Crystal record: SnB3 (R-3m)

This crystal was modelled from SnP3 (R-3m) by replacing P by B.

How was it computed?
We optimised the atoms and lattice with plane-wave PBEsol, keeping the symmetry.

Computing times, on virtual CPUs of a shared Intel Xeon (Granite Rapids) server
Method | k-points | One run
PBEsol | 7×7×7 | 21 s on 1 CPU
r2SCAN | 7×7×7 | 30 s on 1 CPU
One run is the wall time to compute the 8-atom cell from scratch, at fixed geometry with those k-points, plus any analysis of its bands, orbitals and charges, which differs between methods.

An atom moved by 0.8 Å as the cell relaxed, so its bonds may not be those that it was built with. The cell's proportions changed by 23% as it relaxed. The density of states is a broadened average over interpolated bands, and can be 20% or more from the value at the Fermi level itself. PBEsol: This metal's shear constants change too much with the k-mesh or smearing to give. The resistivity is only the part that phonons cause in a perfect, ordered crystal, by the Boltzmann equation with harmonic phonons and no thermal expansion. In tests, half of 39 compounds measured 1.2 to 2 times PBEsol's, in part from their defects. A third measured more, carbides often several times as much, and a few somewhat less. The mean over directions is the inverse of the mean conductivity, and is near a polycrystal's value.

Where are the atoms?
Trigonal, R-3m (No. 166, hexagonal axes), with a = 6.640 Å, c = 7.448 Å
B 18h (0.2681, 0.1341, 0.057)
Sn 6c (0, 0, 0.312)

What does the calculation predict?
Property | PBEsol
Formation energy (eV/atom) | 0.529
Volume per atom (Å³) | 11.85
Resistivity from phonons at 300 K (mean over directions), in μΩ cm | 13.8
Bulk modulus (GPa) | 134
Density of states at E_F (states/eV per atom) | 0.24
Highest phonon at Γ (cm⁻¹) | 795

It has no band gap in PBEsol, and the states at the Fermi level are mainly B p.

What is known of its stability?
At 0 K, PBEsol finds no imaginary vibration in a supercell of 216 atoms. In PBEsol it is unstable against its elements.